Orthorhombic Pb5Zn2Se3Te4 from first principles

The starting structure is that of PbTe (Fm-3m), with 2/7 of the Pb replaced by Zn and 3/7 of the Te replaced by Se in one ordered arrangement.

VASP relaxed the cell in PBEsol, with PBE PAW potentials (Zn, Se, Te, Pb_d), a 500 eV cutoff, Gaussian smearing of 0.1 eV. That geometry also served for r2SCAN-L (VASP). A copy was also relaxed with the machine-learned potential PET-MAD-S 1.6.

Computing times, on virtual CPUs of a shared Intel Xeon server
Method | k-points | One run
PBEsol (VASP) | 7×7×7 | 2.8 min on 16 CPUs
r2SCAN-L (VASP) | 7×7×7 | 3.7 min on 16 CPUs
r2SCAN (VASP) | 7×7×7 | 5.9 min on 16 CPUs
PET-MAD-S 1.6 | n/a | under 1 s on 1 CPU
One run is the wall time to compute the 14-atom cell from scratch, at fixed geometry with those k-points, plus any analysis of its bands, orbitals and charges, which differs between methods.

A machine-learned potential finds that this structure, once disturbed, distorts and gains at least 51 meV per atom. Spin-orbit coupling is left out of the properties listed below, though the crystal holds Pb and Te. r2SCAN-L is an orbital-free form of r2SCAN, which takes the density's Laplacian in place of the kinetic energy density. r2SCAN-L typically makes a semiconductor's gap 0.8 eV too narrow.

data_Pb5Zn2Se3Te4
_symmetry_space_group_name_H-M 'Imm2'
_symmetry_Int_Tables_number 44
_cell_length_a 4.207
_cell_length_b 6.219
_cell_length_c 30.316
_cell_angle_alpha 90
_cell_angle_beta 90
_cell_angle_gamma 90
loop_
_atom_site_label
_atom_site_fract_x
_atom_site_fract_y
_atom_site_fract_z
Zn1 0.5 0 0.08
Zn2 0 0.5 0.1399
Se1 0 0 0.0155
Se2 0 0 0.2773
Se3 0 0 0.1315
Te1 0 0 0.8604
Te2 0 0 0.7013
Te3 0 0 0.5812
Te4 0 0 0.4274
Pb1 0.5 0 0.3486
Pb2 0.5 0 0.2049
Pb3 0 0.5 0.4437
Pb4 0 0.5 0.2836
Pb5 0 0.5 0.0047

Property | Method and value
Band gap (eV) | PBEsol gives 0.00, r2SCAN-L gives 0.27
Formation energy (eV/atom) | PBEsol gives −0.329, PET-MAD-S 1.6 gives −0.471
Volume per atom (Å³) | PBEsol gives 28.33, PET-MAD-S 1.6 gives 30.20

It has no band gap in PBEsol.

At 0 K, PET-MAD-S 1.6 finds it unstable, with imaginary vibration at the zone centre (down to 124i cm⁻¹).